Relaxed structures: AgAlSe2

Films of AgAlSe2 with (11-20) faces were cut to different thicknesses. Each has the bulk's composition, and bare surfaces. Indices refer to the conventional cell of the ordered crystal (P3m1). The in-plane lattice was held at the bulk's, and all atoms relaxed.

The (11-20) surface of AgAlSe2 (P3m1), 3.7 Å film, relaxed in HSE06:
8
Lattice="7.146 0 0 0 6.4471 0 0 0 14.8503" pbc="T T F"
Se 2.492 2.821 6.203
Se 5.184 6.044 6.203
Al 3.838 1.209 7.425
Ag 0.265 2.821 7.425
Al 3.838 4.432 7.425
Ag 0.265 6.044 7.425
Se 5.184 2.821 8.647
Se 2.492 6.044 8.647

The (11-20) surface of AgAlSe2 (P3m1), 3.7 Å film, relaxed in PBEsol:
8
Lattice="7.0378 0 0 0 6.4095 0 0 0 14.8503" pbc="T T F"
Se 2.428 2.804 6.186
Se 5.133 6.009 6.186
Al 3.78 1.202 7.425
Ag 0.261 2.804 7.425
Al 3.78 4.406 7.425
Ag 0.261 6.009 7.425
Se 5.133 2.804 8.665
Se 2.428 6.009 8.665

The (11-20) surface of AgAlSe2 (P3m1), 3.7 Å film, relaxed in r2SCAN:
8
Lattice="7.1358 0 0 0 6.4474 0 0 0 14.8503" pbc="T T F"
Se 2.483 2.821 6.201
Se 5.183 6.044 6.201
Al 3.833 1.209 7.425
Ag 0.265 2.821 7.425
Al 3.833 4.433 7.425
Ag 0.265 6.044 7.425
Se 5.183 2.821 8.649
Se 2.483 6.044 8.649

The (11-20) surface of AgAlSe2 (P3m1), 5.6 Å film, relaxed in HSE06:
12
Lattice="7.146 0 0 0 6.4471 0 0 0 16.7005" pbc="T T F"
Se 2.728 3.169 6.215
Se 5.13 5.768 6.358
Al 3.788 1.18 6.851
Ag 0.409 2.518 6.902
Se 5.398 2.567 8.35
Al 3.912 4.569 8.35
Ag 6.812 6.312 8.35
Se 2.253 6.409 8.35
Al 3.788 1.18 9.85
Ag 0.409 2.518 9.798
Se 5.13 5.768 10.343
Se 2.728 3.169 10.485

The (11-20) surface of AgAlSe2 (P3m1), 5.6 Å film, relaxed in PBEsol:
12
Lattice="7.0378 0 0 0 6.4095 0 0 0 16.7005" pbc="T T F"
Se 2.67 3.185 6.212
Se 5.078 5.722 6.36
Al 3.732 1.183 6.852
Ag 0.437 2.42 6.958
Se 5.332 2.562 8.35
Al 3.83 4.546 8.35
Se 2.176 6.383 8.35
Ag 6.672 6.354 8.35
Ag 0.437 2.42 9.742
Al 3.732 1.183 9.848
Se 5.078 5.722 10.34
Se 2.67 3.185 10.488

The (11-20) surface of AgAlSe2 (P3m1), 5.6 Å film, relaxed in r2SCAN:
12
Lattice="7.1358 0 0 0 6.4474 0 0 0 16.7005" pbc="T T F"
Se 2.699 3.155 6.182
Se 5.143 5.776 6.356
Al 3.774 1.182 6.836
Ag 0.41 2.497 6.943
Se 5.365 2.567 8.35
Al 3.935 4.593 8.35
Se 2.254 6.401 8.35
Ag 6.82 6.352 8.35
Ag 0.41 2.497 9.757
Al 3.774 1.182 9.864
Se 5.143 5.776 10.345
Se 2.699 3.155 10.519

The (11-20) surface of AgAlSe2 (P3m1), 7.4 Å film, relaxed in HSE06:
16
Lattice="7.146 0 0 0 6.4471 0 0 0 18.5508" pbc="T T F"
Se 2.509 2.821 5.465
Se 5.167 6.044 5.465
Al 3.838 1.209 6.698
Ag 0.288 2.821 6.69
Al 3.838 4.432 6.698
Ag 0.243 6.044 6.69
Se 5.206 2.821 7.903
Se 2.47 6.044 7.903
Se 2.47 2.821 10.648
Se 5.206 6.044 10.648
Al 3.838 1.209 11.853
Ag 0.243 2.821 11.861
Al 3.838 4.432 11.853
Ag 0.288 6.044 11.861
Se 5.167 2.821 13.086
Se 2.509 6.044 13.086

The (11-20) surface of AgAlSe2 (P3m1), 7.4 Å film, relaxed in PBEsol:
16
Lattice="7.0378 0 0 0 6.4095 0 0 0 18.5508" pbc="T T F"
Se 2.479 2.804 5.822
Se 5.081 6.009 5.822
Al 3.78 1.202 7.095
Ag 0.356 2.804 7.128
Al 3.78 4.406 7.095
Ag 0.167 6.009 7.128
Se 5.195 2.804 8.294
Se 2.365 6.009 8.294
Se 2.365 2.804 10.257
Se 5.195 6.009 10.257
Ag 0.167 2.804 11.423
Ag 0.356 6.009 11.423
Al 3.78 1.202 11.456
Al 3.78 4.406 11.456
Se 5.081 2.804 12.729
Se 2.479 6.009 12.729

The (11-20) surface of AgAlSe2 (P3m1), 7.4 Å film, relaxed in r2SCAN:
16
Lattice="7.1358 0 0 0 6.4474 0 0 0 18.5508" pbc="T T F"
Se 2.516 2.821 5.69
Se 5.15 6.044 5.69
Al 3.833 1.209 6.931
Al 3.833 4.433 6.931
Ag 0.328 2.821 6.955
Ag 0.202 6.044 6.955
Se 5.228 2.821 8.123
Se 2.437 6.044 8.123
Se 2.437 2.821 10.427
Se 5.228 6.044 10.427
Al 3.833 1.209 11.62
Ag 0.202 2.821 11.595
Al 3.833 4.433 11.62
Ag 0.328 6.044 11.595
Se 5.15 2.821 12.861
Se 2.516 6.044 12.861
